Relaxed structures: AgTaS3

One point defect at a time was put into AgTaS3: S vacancy (10-fold site); Ag-on-Ta antisite; Cu interstitial. The perfect cell has 30 atoms. Its lattice was held, and the atoms relaxed.

A neutral S vacancy (10-fold site) in AgTaS3 (Cmcm), 30-atom cell, relaxed in PBE:
29
Lattice="0 0 -7.7772 -5.0889 7.1574 0 5.0889 7.1574 0" pbc="T T T"
S 3.393 9.393 -7.751
Ta 0.143 3.847 -7.748
S -1.696 5.628 -7.748
S 1.746 5.738 -7.749
Ta -1.696 10.955 -7.749
Ta 1.553 11.005 -7.748
S -0.05 12.896 -7.749
S 1.706 2.451 -6.35
S -0.01 9.609 -6.35
Ag -1.696 7.147 -5.83
Ag 1.838 7.279 -5.848
Ag 4.947 7.279 -5.848
S -0.048 4.564 -5.294
S 1.744 11.721 -5.294
S -1.696 11.833 -5.258
S -0.073 1.538 -3.861
Ta -1.696 3.435 -3.86
Ta 1.709 3.361 -3.86
S -1.696 8.623 -3.86
S 1.77 8.695 -3.861
Ta -0.012 10.518 -3.86
S -1.696 11.832 -2.462
S -0.048 4.563 -2.426
S 1.745 11.721 -2.426
Ag -1.696 7.148 -1.888
Ag 1.838 7.273 -1.879
Ag 4.948 7.273 -1.879
S 1.706 2.451 -1.37
S -0.01 9.609 -1.37

A neutral Ag-on-Ta antisite in AgTaS3 (Cmcm), 30-atom cell, relaxed in PBE:
{"group": "Amm2", "cell": {"a": 7.777, "b": 10.178, "c": 14.315}, "sites": [["Ag", "2a", 0, 0, 0.0709], ["Ag", "4c", 0.2324, 0, 0.3248], ["Ag", "8f", 0.2339, 0.1914, 0.826], ["S", "2a", 0, 0, 0.4401], ["S", "2b", 0.5, 0, 0.2295], ["S", "4c", 0.1795, 0, 0.6594], ["S", "4c", 0.364, 0, 0.0002], ["S", "4d", 0, 0.1742, 0.9364], ["S", "4e", 0.5, 0.1634, 0.7342], ["S", "8f", 0.1876, 0.1748, 0.1658], ["S", "8f", 0.3199, 0.1664, 0.5094], ["Ta", "2b", 0.5, 0, 0.5967], ["Ta", "4d", 0, 0.1677, 0.5714], ["Ta", "4e", 0.5, 0.1756, 0.1027]]}

A neutral Cu interstitial in AgTaS3 (Cmcm), 30-atom cell, relaxed in PBE:
{"group": "Amm2", "cell": {"a": 7.777, "b": 10.178, "c": 14.315}, "sites": [["Ag", "4c", 0.2485, 0, 0.6654], ["Ag", "8f", 0.2614, 0.1804, 0.1723], ["Cu", "2a", 0, 0, 0.125], ["S", "2a", 0, 0, 0.7704], ["S", "2b", 0.5, 0, 0.5625], ["S", "4c", 0.1777, 0, 0.9927], ["S", "4c", 0.3205, 0, 0.3403], ["S", "4d", 0, 0.1638, 0.269], ["S", "4e", 0.5, 0.1676, 0.062], ["S", "8f", 0.1792, 0.1667, 0.493], ["S", "8f", 0.3207, 0.166, 0.8406], ["Ta", "2a", 0, 0, 0.4036], ["Ta", "2b", 0.5, 0, 0.9317], ["Ta", "4d", 0, 0.1683, 0.9014], ["Ta", "4e", 0.5, 0.1659, 0.4305]]}
